Relaxed structures: Mo2V2S5Te3

One point defect at a time was put into Mo2V2S5Te3: Mo vacancy (next to 6 S); V-on-Mo antisite (next to 6 Te); Te vacancy (site 1 of 3). The perfect cell has 36 atoms. Its lattice was held, and the atoms relaxed.

Mo2V2S5Te3 (P3m1), spin-polarized, relaxed in r2SCAN+rVV10:
{"group": "P3m1", "cell": {"a": 3.316, "c": 25.854}, "sites": [["Mo", "1a", 0, 0, 0.8797], ["Mo", "1b", "1/3", "2/3", 0.6207], ["S", "1a", 0, 0, 0.1924], ["S", "1b", "1/3", "2/3", 0.3103], ["S", "1b", "1/3", "2/3", 0.4221], ["S", "1b", "1/3", "2/3", 0.8212], ["S", "1b", "1/3", "2/3", 0.9381], ["Te", "1a", 0, 0, 0.0676], ["Te", "1a", 0, 0, 0.5474], ["Te", "1a", 0, 0, 0.6937], ["V", "1a", 0, 0, 0.366], ["V", "1b", "1/3", "2/3", 0.1407]]}

Mo2V2S5Te3 (P3m1), spin-polarized, relaxed in rVV10:
{"group": "P3m1", "cell": {"a": 3.356, "c": 25.813}, "sites": [["Mo", "1a", 0, 0, 0.8801], ["Mo", "1b", "1/3", "2/3", 0.6197], ["S", "1a", 0, 0, 0.1939], ["S", "1b", "1/3", "2/3", 0.3094], ["S", "1b", "1/3", "2/3", 0.4222], ["S", "1b", "1/3", "2/3", 0.8207], ["S", "1b", "1/3", "2/3", 0.9395], ["Te", "1a", 0, 0, 0.0675], ["Te", "1a", 0, 0, 0.5448], ["Te", "1a", 0, 0, 0.6944], ["V", "1a", 0, 0, 0.3656], ["V", "1b", "1/3", "2/3", 0.1423]]}

A neutral Mo vacancy (next to 6 S) in Mo2V2S5Te3 (P3m1), 36-atom cell, spin-polarized, relaxed in r2SCAN+rVV10:
35
Lattice="0 5.7439 0 -4.9744 -2.872 0 0 0 25.8545" pbc="T T T"
S -3.227 -1.797 1.622
S -4.917 0.821 1.622
S -1.805 0.975 1.622
Mo -1.658 2.872 2.806
Mo -3.316 0 3.403
S -1.748 1.075 4.589
S -0.057 3.692 4.589
S -3.169 3.848 4.589
Te -3.316 0 7.827
Te 0 0 7.829
Te -1.658 2.872 7.851
Mo -3.324 -1.909 9.73
Mo -1.659 0.947 9.73
Mo -4.965 0.961 9.73
Te -3.316 0 11.634
Te 0 0 11.632
Te -1.658 2.872 11.619
S -3.316 -1.915 14.932
S -1.658 0.957 14.932
S 0 3.829 14.932
V -3.316 0 16.383
V 0 0 16.384
V -1.658 2.872 16.384
S -3.316 -1.915 17.827
S -1.658 0.957 17.827
S 0 3.829 17.827
S -3.316 0 20.945
S 0 0 20.945
S -1.658 2.872 20.944
V -1.656 0.958 22.281
V -3.316 3.827 22.281
V -0.002 3.83 22.281
Te -3.316 0 24.172
Te 0 0 24.184
Te -1.658 2.872 24.184

A neutral Mo vacancy (next to 6 S) in Mo2V2S5Te3 (P3m1), 36-atom cell, spin-polarized, relaxed in rVV10:
35
Lattice="0 5.8126 0 -5.0338 -2.9063 0 0 0 25.8129" pbc="T T T"
S -3.272 -1.824 1.59
S -4.978 0.839 1.59
S -1.818 0.985 1.59
Mo -1.678 2.906 2.785
Mo -3.356 0 3.399
S -1.76 1.08 4.595
S -0.055 3.748 4.595
S -3.218 3.89 4.595
Te -3.356 0 7.802
Te 0 0 7.802
Te -1.678 2.906 7.825
Mo -3.365 -1.932 9.744
Mo -5.024 0.974 9.744
Mo -1.678 0.958 9.744
Te -3.356 0 11.688
Te 0 0 11.688
Te -1.678 2.906 11.673
S -3.356 -1.938 14.908
S -1.678 0.969 14.908
S 0 3.875 14.908
V -3.356 0 16.37
V 0 0 16.37
V -1.678 2.906 16.37
S -3.356 -1.938 17.824
S -1.678 0.969 17.824
S 0 3.875 17.824
S -3.356 0 20.864
S 0 0 20.863
S -1.678 2.906 20.863
V -1.676 0.97 22.194
V -3.356 3.873 22.194
V -0.002 3.876 22.194
Te -3.356 0 24.125
Te 0 0 24.137
Te -1.678 2.906 24.135

A neutral V-on-Mo antisite (next to 6 Te) in Mo2V2S5Te3 (P3m1), 36-atom cell, spin-polarized, relaxed in r2SCAN+rVV10:
{"group": "P31m", "cell": {"a": 5.744, "c": 25.854}, "sites": [["Mo", "2b", "1/3", "2/3", 0.3794], ["Mo", "3c", 0, 0.3334, 0.1202], ["S", "1a", 0, 0, 0.0617], ["S", "1a", 0, 0, 0.1786], ["S", "1a", 0, 0, 0.5781], ["S", "1a", 0, 0, 0.6898], ["S", "2b", "1/3", "2/3", 0.0617], ["S", "2b", "1/3", "2/3", 0.1787], ["S", "2b", "1/3", "2/3", 0.578], ["S", "2b", "1/3", "2/3", 0.6898], ["S", "3c", 0, 0.3333, 0.8075], ["Te", "3c", 0, 0.3279, 0.4524], ["Te", "3c", 0, 0.3281, 0.3067], ["Te", "3c", 0, 0.3333, 0.9324], ["V", "1a", 0, 0, 0.3793], ["V", "1a", 0, 0, 0.8592], ["V", "2b", "1/3", "2/3", 0.8592], ["V", "3c", 0, 0.3334, 0.6341]]}

A neutral V-on-Mo antisite (next to 6 Te) in Mo2V2S5Te3 (P3m1), 36-atom cell, spin-polarized, relaxed in rVV10:
{"group": "P31m", "cell": {"a": 5.813, "c": 25.813}, "sites": [["Mo", "2b", "1/3", "2/3", 0.3802], ["Mo", "3c", 0, 0.3334, 0.1198], ["S", "1a", 0, 0, 0.0604], ["S", "1a", 0, 0, 0.1792], ["S", "1a", 0, 0, 0.5781], ["S", "1a", 0, 0, 0.6908], ["S", "2b", "1/3", "2/3", 0.0604], ["S", "2b", "1/3", "2/3", 0.1793], ["S", "2b", "1/3", "2/3", 0.578], ["S", "2b", "1/3", "2/3", 0.6908], ["S", "3c", 0, 0.3333, 0.8061], ["Te", "3c", 0, 0.3279, 0.4547], ["Te", "3c", 0, 0.328, 0.306], ["Te", "3c", 0, 0.3333, 0.9325], ["V", "1a", 0, 0, 0.3801], ["V", "1a", 0, 0, 0.8577], ["V", "2b", "1/3", "2/3", 0.8577], ["V", "3c", 0, 0.3334, 0.6345]]}

A neutral Te vacancy (site 1 of 3) in Mo2V2S5Te3 (P3m1), 36-atom cell, spin-polarized, relaxed in r2SCAN+rVV10:
{"group": "P31m", "cell": {"a": 5.744, "c": 25.854}, "sites": [["Mo", "1a", 0, 0, 0.1211], ["Mo", "2b", "1/3", "2/3", 0.1212], ["Mo", "3c", 0, 0.6829, 0.3783], ["S", "1a", 0, 0, 0.8079], ["S", "2b", "1/3", "2/3", 0.8079], ["S", "3c", 0, 0.6662, 0.5778], ["S", "3c", 0, 0.6666, 0.0627], ["S", "3c", 0, 0.6668, 0.6896], ["S", "3c", 0, 0.6669, 0.1797], ["Te", "1a", 0, 0, 0.4537], ["Te", "1a", 0, 0, 0.9329], ["Te", "2b", "1/3", "2/3", 0.3055], ["Te", "2b", "1/3", "2/3", 0.4493], ["Te", "2b", "1/3", "2/3", 0.9329], ["V", "1a", 0, 0, 0.6338], ["V", "2b", "1/3", "2/3", 0.6339], ["V", "3c", 0, "2/3", 0.8597]]}

A neutral Te vacancy (site 1 of 3) in Mo2V2S5Te3 (P3m1), 36-atom cell, spin-polarized, relaxed in rVV10:
{"group": "P31m", "cell": {"a": 5.813, "c": 25.813}, "sites": [["Mo", "1a", 0, 0, 0.1211], ["Mo", "2b", "1/3", "2/3", 0.1212], ["Mo", "3c", 0, 0.6866, 0.3789], ["S", "1a", 0, 0, 0.8065], ["S", "2b", "1/3", "2/3", 0.8065], ["S", "3c", 0, 0.6661, 0.5776], ["S", "3c", 0, 0.6667, 0.0617], ["S", "3c", 0, 0.6667, 0.6904], ["S", "3c", 0, 0.667, 0.1807], ["Te", "1a", 0, 0, 0.457], ["Te", "1a", 0, 0, 0.9329], ["Te", "2b", "1/3", "2/3", 0.3047], ["Te", "2b", "1/3", "2/3", 0.4511], ["Te", "2b", "1/3", "2/3", 0.9329], ["V", "1a", 0, 0, 0.6342], ["V", "2b", "1/3", "2/3", 0.6341], ["V", "3c", 0, 0.6667, 0.858]]}
